Relaxed structures: Sc5PtPd2

One point defect at a time was put into Sc5PtPd2: Pd vacancy; Sc-on-Pt antisite. The perfect cell has 32 atoms. Its lattice was held, and the atoms relaxed.

Sc5PtPd2 (started in Fmmm), relaxed in r2SCAN+D3(BJ):
{"group": "I4/mcm", "cell": {"a": 6.766, "c": 13.695}, "sites": [["Pd", "8h", 0.1368, 0.3632, 0], ["Pt", "4a", 0, 0, 0.25], ["Sc", "4c", 0, 0, 0], ["Sc", "16l", 0.1689, 0.3311, 0.3481]]}

A neutral Pd vacancy in Sc5PtPd2 (Fmmm), 32-atom cell, relaxed in r2SCAN:
{"group": "Amm2", "cell": {"a": 9.591, "b": 13.907, "c": 9.591}, "sites": [["Pd", "2a", 0, 0, 0.1121], ["Pd", "2a", 0, 0, 0.3967], ["Pd", "2b", 0.5, 0, 0.7541], ["Pd", "4c", 0.1364, 0, 0.7544], ["Pd", "4c", 0.3651, 0, 0.2544], ["Pt", "8f", 0.2561, 0.25, 0.0044], ["Sc", "4c", 0.2617, 0, 0.5213], ["Sc", "4c", 0.2617, 0, 0.9875], ["Sc", "4d", 0, 0.1521, 0.5857], ["Sc", "4d", 0, 0.1521, 0.9231], ["Sc", "4e", 0.5, 0.1489, 0.0787], ["Sc", "4e", 0.5, 0.1489, 0.4304], ["Sc", "8f", 0.1718, 0.1424, 0.2544], ["Sc", "8f", 0.327, 0.1606, 0.7544]]}

A neutral Pd vacancy in Sc5PtPd2 (Fmmm), 32-atom cell, relaxed in PBEsol (doubtful: it relaxed to a cell whose proportions differ from the given one's by over 8%):
{"group": "Amm2", "cell": {"a": 9.545, "b": 13.656, "c": 9.545}, "sites": [["Pd", "2a", 0, 0, 0.1114], ["Pd", "2a", 0, 0, 0.3974], ["Pd", "2b", 0.5, 0, 0.7539], ["Pd", "4c", 0.1366, 0, 0.7544], ["Pd", "4c", 0.3648, 0, 0.2544], ["Pt", "8f", 0.2557, 0.25, 0.0044], ["Sc", "4c", 0.2628, 0, 0.5215], ["Sc", "4c", 0.2628, 0, 0.9874], ["Sc", "4d", 0, 0.1516, 0.587], ["Sc", "4d", 0, 0.1516, 0.9218], ["Sc", "4e", 0.5, 0.1482, 0.4294], ["Sc", "4e", 0.5, 0.1482, 0.0795], ["Sc", "8f", 0.1706, 0.1415, 0.2544], ["Sc", "8f", 0.3279, 0.161, 0.7544]]}

A neutral Pd vacancy in Sc5PtPd2 (Fmmm), 32-atom cell, relaxed in r2SCAN+D3(BJ):
{"group": "Amm2", "cell": {"a": 9.569, "b": 13.695, "c": 9.569}, "sites": [["Pd", "2a", 0, 0, 0.1111], ["Pd", "2a", 0, 0, 0.3977], ["Pd", "2b", 0.5, 0, 0.7546], ["Pd", "4c", 0.1363, 0, 0.7544], ["Pd", "4c", 0.3651, 0, 0.2544], ["Pt", "8f", 0.2559, 0.25, 0.0044], ["Sc", "4c", 0.2632, 0, 0.5224], ["Sc", "4c", 0.2633, 0, 0.9864], ["Sc", "4d", 0, 0.1525, 0.9215], ["Sc", "4d", 0, 0.1525, 0.5873], ["Sc", "4e", 0.5, 0.1484, 0.4298], ["Sc", "4e", 0.5, 0.1484, 0.0791], ["Sc", "8f", 0.1706, 0.1417, 0.2544], ["Sc", "8f", 0.3282, 0.1615, 0.7544]]}

A neutral Sc-on-Pt antisite in Sc5PtPd2 (Fmmm), 32-atom cell, relaxed in r2SCAN:
{"group": "C222", "cell": {"a": 9.591, "b": 13.907, "c": 9.591}, "sites": [["Pd", "4k", 0.25, 0.25, 0.1122], ["Pd", "4k", 0.25, 0.25, 0.3869], ["Pd", "8l", 0.112, 0.2464, 0.7512], ["Pt", "2b", 0, 0.5, 0], ["Pt", "2c", 0, 0.5, 0.5], ["Pt", "2d", 0, 0, 0.5], ["Sc", "2a", 0, 0, 0], ["Sc", "4g", 0, 0.2377, 0], ["Sc", "4h", 0, 0.2577, 0.5], ["Sc", "8l", 0.0798, 0.401, 0.2502], ["Sc", "8l", 0.0886, 0.1003, 0.2695], ["Sc", "8l", 0.2295, 0.3987, 0.9158], ["Sc", "8l", 0.248, 0.4012, 0.5832]]}

A neutral Sc-on-Pt antisite in Sc5PtPd2 (Fmmm), 32-atom cell, relaxed in PBEsol (doubtful: it relaxed to a cell whose proportions differ from the given one's by over 8%):
{"group": "C222", "cell": {"a": 9.545, "b": 13.656, "c": 9.545}, "sites": [["Pd", "4k", 0.25, 0.25, 0.1122], ["Pd", "4k", 0.25, 0.25, 0.3869], ["Pd", "8l", 0.1121, 0.2453, 0.7514], ["Pt", "2b", 0, 0.5, 0], ["Pt", "2c", 0, 0.5, 0.5], ["Pt", "2d", 0, 0, 0.5], ["Sc", "2a", 0, 0, 0], ["Sc", "4g", 0, 0.2378, 0], ["Sc", "4h", 0, 0.255, 0.5], ["Sc", "8l", 0.0795, 0.4, 0.2501], ["Sc", "8l", 0.0896, 0.0998, 0.2687], ["Sc", "8l", 0.2295, 0.3987, 0.915], ["Sc", "8l", 0.2473, 0.4006, 0.5833]]}

A neutral Sc-on-Pt antisite in Sc5PtPd2 (Fmmm), 32-atom cell, relaxed in r2SCAN+D3(BJ):
{"group": "C222", "cell": {"a": 9.569, "b": 13.695, "c": 9.569}, "sites": [["Pd", "4k", 0.25, 0.25, 0.1118], ["Pd", "4k", 0.25, 0.25, 0.3868], ["Pd", "8l", 0.1119, 0.2453, 0.7515], ["Pt", "2b", 0, 0.5, 0], ["Pt", "2c", 0, 0.5, 0.5], ["Pt", "2d", 0, 0, 0.5], ["Sc", "2a", 0, 0, 0], ["Sc", "4g", 0, 0.2388, 0], ["Sc", "4h", 0, 0.2565, 0.5], ["Sc", "8l", 0.0801, 0.4008, 0.2501], ["Sc", "8l", 0.0905, 0.0995, 0.2685], ["Sc", "8l", 0.2302, 0.3993, 0.9144], ["Sc", "8l", 0.2474, 0.4012, 0.5841]]}
